Tetragonal BaCa2PBi from first principles

BaCa2PBi was modelled from BaCa2PSb (P4mm) by replacing Sb by Bi.

How was it computed?
Structure relaxed by r2SCAN in the program VASP. Relaxed separately: PBEsol (Quantum ESPRESSO).

Computing times, on virtual CPUs of a shared Intel Xeon server
Method | k-points | One run
r2SCAN (VASP) | 5×5×4 | not given
PBEsol (Quantum ESPRESSO) | 5×5×4 | 2.9 min on 2 CPUs
DD-r2SCANH (VASP) | 3×3×2 | not given
HSE06 (VASP) | 3×3×3 | not given
One run is the wall time to compute the 5-atom cell from scratch, at fixed geometry with those k-points, plus any analysis of its bands, orbitals and charges, which differs between methods. One run of DD-r2SCANH (VASP) leaves out the run for its permittivity. Semilocal runs correct the energies, forces and stresses of HSE06 (VASP) for a coarse k-mesh, and a single run's time leaves them out.

Spin-orbit coupling is left out of the gap, though the crystal holds Bi. The formation energy's elemental references include orthorhombic P. A mobility here is the drift mobility that phonons alone allow, with no impurities, defects or alloy disorder; a Hall mobility can be 0.6 to 2 times that. It is from the Boltzmann equation at the r2SCAN geometry, with bands fitted to a separate HSE06 run and spin–orbit coupling added. The phonons and couplings are PBEsol's, as the program for them takes no meta-GGA. The phonons are adjusted to match the speeds of sound and zone-centre vibrations of r2SCAN (VASP), and PBEsol's permittivity is lowered by a rule tuned to measured ones. In tests with r2SCAN the mobility was 0.7 to 1.2 times the highest measured one for the purest crystals (Si, Ge, GaAs and InP). Across 33 crystals this ratio was typically 1.3, as it was with PBEsol, and between 0.8 and 5 in four cases out of five. A change of under about 10% can be numerical.

What does the calculation predict?
Property | Method and value
Band gap (eV) | r2SCAN gives 1.66, PBEsol gives 1.19
Formation energy (eV/atom) | r2SCAN gives −1.183, PBEsol gives −0.991
Volume per atom (Å³) | r2SCAN gives 38.79, PBEsol gives 37.10
Electron mobility at 300 K (mean over directions), in cm²/(V s) | r2SCAN gives 187.0

In r2SCAN the gap is indirect; the valence edge is mainly Bi p. The hybrid DD-r2SCANH in the program VASP disagrees on the band gap, giving 2.14 eV. TASK in the program GPAW has no result, as it didn't converge within the allowed steps.

What is known of its stability?
At 0 K, r2SCAN finds no imaginary vibration at the zone centre.

Where are the atoms?
data_BaCa2PBi
_symmetry_space_group_name_H-M 'P4mm'
_symmetry_Int_Tables_number 99
_cell_length_a 5.315
_cell_length_b 5.315
_cell_length_c 6.864
_cell_angle_alpha 90
_cell_angle_beta 90
_cell_angle_gamma 90
loop_
_atom_site_label
_atom_site_fract_x
_atom_site_fract_y
_atom_site_fract_z
P1 0 0 0.554
Ca1 0 0.5 0.4413
Bi1 0.5 0.5 0.148
Ba1 0 0 0.0034